Relaxed structures: Ga5AsSb4

Films of Ga5AsSb4 with (010) faces were cut to different thicknesses. Each has the bulk's composition, and bare surfaces. Indices refer to the conventional cell of the ordered crystal (Cm). On the cubic axes of the simpler crystal in which As and Sb aren't told apart, (010) is of the type {110}. The in-plane lattice was held at the bulk's, and all atoms relaxed.

The (010) surface of Ga5AsSb4 (Cm), 4.3 Å film, relaxed in PBEsol (VASP):
20
Lattice="12.7484 0 0 -2.8224 10.0374 0 0 0 15.1343" pbc="T T F"
Sb 3.093 3.474 6.107
Sb -1.198 9.433 6.107
Sb 10.08 5.383 6.179
Sb 4.526 7.505 6.194
As 8.707 1.419 6.474
Ga 3.32 1.087 7.215
Ga -0.882 7.045 7.192
Ga 10.325 3.023 7.343
Ga 4.792 5.117 7.275
Ga 6.161 9.211 7.386
Ga 1.198 4.193 7.748
Ga 2.539 8.042 7.791
Ga 12.577 0.098 7.859
Ga 6.904 2.026 7.943
Ga 8.283 6.105 7.919
As 0.922 6.437 8.66
Sb -0.437 2.487 8.94
Sb 5.117 0.364 8.955
Sb 6.588 4.414 9.028
Sb 8.056 8.493 9.027

The (010) surface of Ga5AsSb4 (Cm), 6.4 Å film, relaxed in PBEsol (VASP):
30
Lattice="12.7484 0 0 -2.8224 10.0374 0 0 0 17.2686" pbc="T T F"
Sb 2.722 3.589 6.203
Sb 9.926 5.491 6.211
Sb 4.163 7.614 6.213
Sb -1.39 9.458 6.189
As 8.464 1.523 6.372
Ga 3.299 1.124 6.942
Ga 4.719 5.144 6.94
Ga 10.318 2.989 6.975
Ga -0.808 7.011 7
Ga 6.109 9.243 6.984
Sb 5.191 0.438 8.634
Ga 7.5 1.861 8.634
Sb -0.48 2.383 8.634
Ga 1.679 4.022 8.634
Sb 6.612 4.426 8.634
Ga 8.866 5.923 8.634
As 0.928 6.436 8.634
Ga 3.033 7.853 8.634
Sb 8.036 8.501 8.634
Ga -2.385 9.873 8.634
Ga 3.299 1.124 10.327
Ga 10.318 2.989 10.294
Ga 4.719 5.144 10.329
Ga -0.808 7.011 10.268
Ga 6.109 9.243 10.285
As 8.464 1.523 10.896
Sb 2.722 3.589 11.066
Sb 9.926 5.491 11.058
Sb 4.163 7.614 11.055
Sb -1.39 9.458 11.08

The (010) surface of Ga5AsSb4 (Cm), 8.5 Å film, relaxed in PBEsol (VASP):
40
Lattice="12.7484 0 0 -2.8224 10.0374 0 0 0 19.4029" pbc="T T F"
Sb 9.959 5.499 6.15
Sb 2.713 3.579 6.193
Sb 4.161 7.6 6.17
Sb -1.352 9.451 6.164
As 8.452 1.533 6.375
Ga 3.266 1.135 7.019
Ga 10.266 3.028 7.027
Ga 4.667 5.149 6.99
Ga 6.045 9.26 7.021
Ga -0.856 7.03 7.099
Ga 8.684 5.985 8.443
Ga 1.537 4.075 8.542
Ga 2.889 7.889 8.501
Ga -2.583 9.974 8.469
Ga 7.35 1.892 8.557
Sb 5.119 0.438 8.738
Sb -0.573 2.45 8.717
Sb 6.549 4.434 8.683
As 0.862 6.461 8.743
Sb 7.946 8.531 8.665
As 8.647 1.442 10.66
Sb 2.983 3.512 10.738
Sb 10.082 5.456 10.665
Sb 4.39 7.469 10.686
Sb -1.236 9.453 10.72
Ga -0.436 6.911 10.846
Ga 10.674 2.87 10.902
Ga 5.202 4.955 10.933
Ga 6.5 9.094 10.861
Ga 3.721 0.966 10.96
Ga 6.929 2.011 12.304
Ga 12.452 0.13 12.412
Ga 1.082 4.241 12.382
Ga 8.229 6.153 12.384
Ga 2.481 8.046 12.376
As 0.667 6.552 13.027
Sb 11.946 2.581 13.233
Sb 6.433 4.433 13.238
Sb 7.676 8.597 13.21
Sb 4.996 0.481 13.253
